Crystal record: MgSc4In2HfO12 (C2)

MgSc4In2HfO12 was modelled from MgSc6HfO12 (C2; itself made from YAl3O6 by substitution) by replacing 33.3% of the Sc by In in an ordered pattern.

How was it computed?
The geometry is from PBE (VASP, 520 eV cutoff) under symmetry constraints. Single-point runs followed with the hybrid HSE06 (VASP). Values from the machine-learned potential MACE-MPA-0+D3(BJ) follow a separate relaxation.

Computing times, on virtual CPUs of a shared server
Method | k-points | One run
PBE (VASP) | 3×3×4 | 4.1 min on 4 CPUs
HSE06 (VASP) | 2×2×2 | 13 min on 8 CPUs
MACE-MPA-0+D3(BJ) | n/a | 1 s on 1 CPU
One run is the wall time to compute the 20-atom cell from scratch, at fixed geometry with those k-points, plus any analysis of its bands, orbitals and charges, which differs between methods.

Where are the atoms?
Monoclinic, C2 (No. 5), with a = 11.729 Å, b = 9.225 Å, c = 5.839 Å, β = 113.1°
O 4c (0.1362, 0.582, 0.057), 4c (0.0976, 0.764, 0.389), 4c (0.3990, 0.404, 0.092), 4c (0.1438, 0.416, 0.576), 4c (0.3886, 0.737, 0.078), 4c (0.0947, 0.090, 0.405)
Mg 2b (0, 0.263, 1/2)
Sc 4c (0.2943, 0.909, 0.061), 2b (0, 0.912, 1/2), 2a (0, 0.104, 0)
In 4c (0.2846, 0.089, 0.546)
Hf 2a (0, 0.739, 0)

What does the calculation predict?
Property | Method and value
Band gap (eV) | PBE gives 2.70, HSE06 gives 4.21
Formation energy (eV/atom) | PBE gives −2.807, MACE-MPA-0+D3(BJ) gives −2.999
Volume per atom (Å³) | PBE gives 14.53, MACE-MPA-0+D3(BJ) gives 14.16
Bulk modulus (GPa) | MACE-MPA-0+D3(BJ) gives 111

In PBE the gap is indirect; the valence edge is mainly O p.

What is known of its stability?
At 0 K, MACE-MPA-0+D3(BJ) finds no imaginary vibration in a supercell of 40 atoms. Its PBE energy of mixing from MgSc6HfO12 and MgIn6HfO12 in the C2 structure is −5 meV/atom.